Relaxed structures: Mg5ZnO6

In Mg5ZnO6, one Mg atom in 10 (site 2 of 3) was replaced by Sb or Bi. All runs used one cell of 24 atoms, in which the atoms and the lattice relaxed.

Sb substituting for Mg (site 2 of 3) in Mg5ZnO6 (Cmmm), 1 in 10, relaxed in PBEsol (VASP):
24
Lattice="1.3728 -4.1108 4.3026 -1.3728 4.1108 4.3026 -5.5546 -4.1314 0" pbc="T T T"
O -4 -1.332 2.039
O -5.517 -4.121 2.149
Mg -3.485 -3.444 2.15
Mg -2.019 -0.671 2.119
O -1.483 -2.777 2.158
Zn 0.581 -2.091 2.171
Mg -2.799 -5.493 4.303
O -0.649 -4.765 4.303
Mg 1.33 -4.073 4.303
O -3.465 -3.544 4.303
Mg -1.351 -2.776 4.303
O 0.679 -2.061 4.303
Sb -4.202 -1.405 4.303
O -1.97 -0.686 4.303
Mg -0.002 -0.056 4.303
O -4.897 0.778 4.303
Mg -2.792 1.409 4.303
O -0.838 2.008 4.303
O -1.483 -2.777 6.447
Zn 0.581 -2.091 6.434
O -5.517 -4.121 6.456
Mg -3.485 -3.444 6.456
Mg -2.019 -0.671 6.486
O -4 -1.332 6.566

Bi substituting for Mg (site 2 of 3) in Mg5ZnO6 (Cmmm), 1 in 10, relaxed in PBEsol (VASP):
24
Lattice="1.3805 -4.1376 4.3156 -1.3805 4.1376 4.3156 -5.5829 -4.1575 0" pbc="T T T"
O -3.995 -1.331 2.016
Mg -2.024 -0.672 2.12
O -5.538 -4.145 2.154
Mg -3.498 -3.464 2.16
O -1.491 -2.795 2.166
Zn 0.56 -2.113 2.18
Mg -2.818 -5.53 4.316
O -0.635 -4.785 4.316
Mg 1.327 -4.085 4.316
O -3.478 -3.598 4.316
Mg -1.356 -2.802 4.316
O 0.675 -2.081 4.316
Bi -4.24 -1.415 4.316
O -1.961 -0.691 4.316
Mg -0.005 -0.077 4.316
O -4.922 0.808 4.316
Mg -2.812 1.435 4.316
O -0.872 2.011 4.316
O -5.538 -4.145 6.478
Mg -3.498 -3.464 6.471
O -1.491 -2.795 6.465
Zn 0.56 -2.113 6.451
Mg -2.024 -0.672 6.511
O -3.995 -1.331 6.615
